PbGe3O8 (P2/m)

This crystal was built from SnGe3O8 (P2/m; itself made from GeO2 by substitution) by replacing Sn by Pb.

Method
The geometry is from r2SCAN (our DFT code, 500 eV cutoff) under symmetry constraints. Single-point runs followed with the hybrid HSE06 (VASP).

Computing times, on virtual CPUs of a shared AMD EPYC server
Method | k-points | One run
r2SCAN (our DFT code) | 6×9×3 | 46 s on 1 CPU
r2SCAN+rVV10 (our DFT code) | 6×9×3 | 20 s on 1 CPU
HLE17 (VASP) | 6×9×3 | not given
TPSSh (VASP) | 3×5×2 | not given
HSE06 (VASP) | 3×5×2 | not given
One run is the wall time to compute the 12-atom cell from scratch, at fixed geometry with those k-points, plus any analysis of its bands, orbitals and charges, which differs between methods.

Spin-orbit coupling is left out of the properties listed below, though the crystal holds Pb. For the thermal conductivity, force constants were fitted to randomly displaced supercells, with k-meshes of their own, for the phonons' Boltzmann equation with three-phonon, four-phonon and isotope scattering. The crystal is perfect, ordered and at its 0 K volume, and conduction and scattering by electrons are left out. With r2SCAN or PBEsol, half of about 90 measured crystals came within a fifth and nine in ten within a factor of 2, not counting the softest and most anharmonic, for which no value is given. A random alloy can conduct several times less than an ordered one, and tens of times less if its masses differ widely. A learned potential lacks long-range dipole forces, and is typically 10 to 25% from DFT.

Structure
The crystal is monoclinic (P2/m). Its primitive cell in fractional coordinates:
a, b, c = 4.516, 2.989, 9.249 Å; α, β, γ = 90°, 89.72°, 90°
O 0.3135 0 0.6801
O 0.7691 0.5 0.6121
O 0.6992 0 0.8576
O 0.1937 0.5 0.91
O 0.3008 0 0.1424
O 0.8063 0.5 0.09
O 0.6865 0 0.3199
O 0.2309 0.5 0.3879
Ge 0.498 0.5 0.769
Ge 0 0 0
Ge 0.502 0.5 0.231
Pb 0 0 0.5

Properties
Property | Method and value
Band gap (eV) | r2SCAN gives 0.96, HSE06 gives 2.06
Formation energy (eV/atom) | r2SCAN gives −1.521
Volume per atom (Å³) | r2SCAN gives 10.40
Mean lattice thermal conductivity at 300 K (W/(m K)) | r2SCAN gives 16.0

In r2SCAN the valence edge is mainly O p. Local-orbital LDA in the program GPAW disagrees on the band gap, giving 0.29 eV. PBEsol in our DFT code disagrees on the band gap, giving 0.40 eV.

Stability
At 0 K, r2SCAN finds no imaginary vibration at the zone centre.